Sr2Mg2Ag3AuZn2 (C2)

This crystal was modelled from SrMgAg2Zn (Imm2) by replacing 25% of the Ag by Au in an ordered pattern.

Method
PBEsol: plane-wave DFT (VASP), gave the structure
PET-MAD-S 1.6: machine-learned potential, relaxed for itself

Computing times, on virtual CPUs of a shared Intel Xeon server
Method | k-points | One run
PBEsol (VASP) | 6×6×6 | 3.1 min on 2 CPUs
r2SCAN (VASP) | 6×6×6 | 3.8 min on 6 CPUs
PET-MAD-S 1.6 | n/a | under 1 s on 1 CPU
One run is the wall time to compute the 10-atom cell from scratch, at fixed geometry with those k-points, plus any analysis of its bands, orbitals and charges, which differs between methods.

The density of states is a broadened average over interpolated bands, and can be 20% or more from the value at the Fermi level itself.

Structure
The crystal is monoclinic (C2). Its primitive cell in JSON:
{"lattice_angstrom": [[4.1006, 4.3756, 0.0], [4.1109, -4.3854, 0.0], [-2.0503, -2.1878, -6.1425]], "species": ["Mg", "Mg", "Zn", "Zn", "Sr", "Sr", "Au", "Ag", "Ag", "Ag"], "fractional": [[0.0072, 0.7547, 0.502], [0.4948, 0.2453, 0.502], [0.1104, 0.5, 0.2209], [0.6115, 0.0, 0.2229], [0.9979, 0.0, 0.9959], [0.4995, 0.5, 0.999], [0.4018, 0.0, 0.8036], [0.898, 0.5, 0.796], [0.501, 0.7478, 0.497], [0.9961, 0.2522, 0.497]]}

Properties
Method | Formation energy (eV/atom) | Volume per atom (Å³) | Bulk modulus (GPa) | Density of states within 0.4 eV of E_F (states/eV per atom)
PBEsol | −0.291 | 22.09 | n/a | 0.49
PET-MAD-S 1.6 | −0.314 | 22.71 | 48 | n/a

It has no band gap in PBEsol.

Stability
At 0 K, PET-MAD-S 1.6 finds no imaginary vibration in a supercell of 80 atoms. Its PBEsol energy of mixing from SrMgAg2Zn and SrMgAu2Zn in the Imm2 structure is −12 meV/atom.